Relaxed structures: Ga5PAs3Sb

In Ga5PAs3Sb, every As atom was replaced by N or Bi. Each began in the structure of Ga5PAs3Sb, and the atoms and the lattice relaxed within its symmetry.

Ga5PAs3Sb (Imm2), relaxed in optPBE-vdW (VASP):
{"group": "Imm2", "cell": {"a": 4.116, "b": 4.117, "c": 29.089}, "sites": [["As", "2a", 0, 0, 0.1523], ["As", "2a", 0, 0, 0.5536], ["As", "2a", 0, 0, 0.7507], ["Ga", "2b", 0, 0.5, 0.0043], ["Ga", "2b", 0, 0.5, 0.2016], ["Ga", "2b", 0, 0.5, 0.3913], ["Ga", "2b", 0, 0.5, 0.603], ["Ga", "2b", 0, 0.5, 0.7999], ["P", "2a", 0, 0, 0.3456], ["Sb", "2a", 0, 0, 0.9478]]}

Ga5PAs3Sb (Imm2), relaxed in LDA (CP2K):
{"group": "Imm2", "cell": {"a": 4.008, "b": 4.009, "c": 28.295}, "sites": [["As", "2a", 0, 0, 0.1522], ["As", "2a", 0, 0, 0.5536], ["As", "2a", 0, 0, 0.7507], ["Ga", "2b", 0, 0.5, 0.0043], ["Ga", "2b", 0, 0.5, 0.2015], ["Ga", "2b", 0, 0.5, 0.3914], ["Ga", "2b", 0, 0.5, 0.6029], ["Ga", "2b", 0, 0.5, 0.7999], ["P", "2a", 0, 0, 0.3457], ["Sb", "2a", 0, 0, 0.9479]]}

Ga5PN3Sb (Imm2), unstable to distortion according to a learned potential, relaxed in PBEsol (our DFT code):
{"group": "Imm2", "cell": {"a": 3.499, "b": 3.51, "c": 25.598}, "sites": [["Ga", "2b", 0, 0.5, 0.2292], ["Ga", "2b", 0, 0.5, 0.3852], ["Ga", "2b", 0, 0.5, 0.6144], ["Ga", "2b", 0, 0.5, 0.8075], ["Ga", "2b", 0, 0.5, 0.963], ["N", "2a", 0, 0, 0.3462], ["N", "2a", 0, 0, 0.7689], ["N", "2a", 0, 0, 0.9248], ["P", "2a", 0, 0, 0.1706], ["Sb", "2a", 0, 0, 0.5401]]}

Ga5PN3Sb (Imm2), unstable to distortion according to a learned potential, relaxed in optPBE-vdW (VASP):
{"group": "Imm2", "cell": {"a": 3.551, "b": 3.569, "c": 26.157}, "sites": [["Ga", "2b", 0, 0.5, 0.2287], ["Ga", "2b", 0, 0.5, 0.385], ["Ga", "2b", 0, 0.5, 0.6148], ["Ga", "2b", 0, 0.5, 0.8073], ["Ga", "2b", 0, 0.5, 0.9634], ["N", "2a", 0, 0, 0.346], ["N", "2a", 0, 0, 0.7686], ["N", "2a", 0, 0, 0.9247], ["P", "2a", 0, 0, 0.1707], ["Sb", "2a", 0, 0, 0.5408]]}

Ga5PN3Sb (Imm2), unstable to distortion according to a learned potential, relaxed in HSE06 (our DFT code):
{"group": "Imm2", "cell": {"a": 3.498, "b": 3.573, "c": 25.221}, "sites": [["Ga", "2b", 0, 0.5, 0.2288], ["Ga", "2b", 0, 0.5, 0.3853], ["Ga", "2b", 0, 0.5, 0.6126], ["Ga", "2b", 0, 0.5, 0.8076], ["Ga", "2b", 0, 0.5, 0.9633], ["N", "2a", 0, 0, 0.3467], ["N", "2a", 0, 0, 0.7694], ["N", "2a", 0, 0, 0.9252], ["P", "2a", 0, 0, 0.1704], ["Sb", "2a", 0, 0, 0.5405]]}

Ga5PBi3Sb (Imm2), relaxed in PBEsol (our DFT code):
{"group": "Imm2", "cell": {"a": 4.313, "b": 4.315, "c": 30.6}, "sites": [["Bi", "2b", 0, 0.5, 0.3479], ["Bi", "2b", 0, 0.5, 0.7413], ["Bi", "2b", 0, 0.5, 0.9548], ["Ga", "2a", 0, 0, 0.0084], ["Ga", "2a", 0, 0, 0.1878], ["Ga", "2a", 0, 0, 0.4014], ["Ga", "2a", 0, 0, 0.6082], ["Ga", "2a", 0, 0, 0.7942], ["P", "2b", 0, 0.5, 0.148], ["Sb", "2b", 0, 0.5, 0.5581]]}

Ga5PBi3Sb (Imm2), relaxed in optPBE-vdW (VASP):
{"group": "Imm2", "cell": {"a": 4.401, "b": 4.405, "c": 31.319}, "sites": [["Bi", "2a", 0, 0, 0.3479], ["Bi", "2a", 0, 0, 0.7414], ["Bi", "2a", 0, 0, 0.9548], ["Ga", "2b", 0, 0.5, 0.0083], ["Ga", "2b", 0, 0.5, 0.188], ["Ga", "2b", 0, 0.5, 0.4014], ["Ga", "2b", 0, 0.5, 0.6079], ["Ga", "2b", 0, 0.5, 0.7942], ["P", "2a", 0, 0, 0.148], ["Sb", "2a", 0, 0, 0.558]]}

Ga5PBi3Sb (Imm2), relaxed in HSE06 (our DFT code):
{"group": "Imm2", "cell": {"a": 4.331, "b": 4.331, "c": 30.686}, "sites": [["Bi", "2a", 0, 0, 0.348], ["Bi", "2a", 0, 0, 0.7418], ["Bi", "2a", 0, 0, 0.9544], ["Ga", "2b", 0, 0.5, 0.0077], ["Ga", "2b", 0, 0.5, 0.1887], ["Ga", "2b", 0, 0.5, 0.4013], ["Ga", "2b", 0, 0.5, 0.6076], ["Ga", "2b", 0, 0.5, 0.7947], ["P", "2a", 0, 0, 0.1482], ["Sb", "2a", 0, 0, 0.5576]]}

Ga5PBi3Sb (Imm2), relaxed in LDA (CP2K):
{"group": "Imm2", "cell": {"a": 4.273, "b": 4.274, "c": 30.222}, "sites": [["Bi", "2a", 0, 0, 0.3479], ["Bi", "2a", 0, 0, 0.7417], ["Bi", "2a", 0, 0, 0.9544], ["Ga", "2b", 0, 0.5, 0.0078], ["Ga", "2b", 0, 0.5, 0.1885], ["Ga", "2b", 0, 0.5, 0.4012], ["Ga", "2b", 0, 0.5, 0.6079], ["Ga", "2b", 0, 0.5, 0.7945], ["P", "2a", 0, 0, 0.1482], ["Sb", "2a", 0, 0, 0.5577]]}
